Relaxed structures: HfTaSe4

Sheets with different numbers of (100) layers were taken from layered HfTaSe4, stacked as in the bulk. Indices refer to the conventional cell of the ordered crystal (C2/m). On the hexagonal axes of the simpler crystal in which Hf and Ta aren't told apart, (100) is of the type {0001}. Each sheet stands free in vacuum, and its atoms and in-plane lattice relaxed.

A sheet of HfTaSe4 (C2/m), 4 layers, relaxed in PBE+D3(BJ):
24
Lattice="3.5677 0 0 0 6.1984 0 0 0 34.5565" pbc="T T F"
Se 1.784 1.077 6.481
Se 0 4.085 6.503
Ta 1.784 3.1 8.142
Hf 0 6.196 8.119
Se 0 2.095 9.756
Se 1.784 5.125 9.762
Se 1.784 0.983 12.604
Se 0 4.161 12.593
Hf 1.784 3.084 14.23
Ta 0 6.183 14.232
Se 0 2.009 15.867
Se 1.784 5.186 15.857
Se 1.784 1.043 18.69
Se 0 4.064 18.7
Ta 1.784 3.067 20.325
Hf 0 6.166 20.327
Se 0 2.069 21.952
Se 1.784 5.089 21.964
Se 1.784 0.957 24.8
Se 0 4.126 24.794
Hf 1.784 3.054 26.438
Ta 0 6.15 26.415
Se 0 1.975 28.075
Se 1.784 5.165 28.054
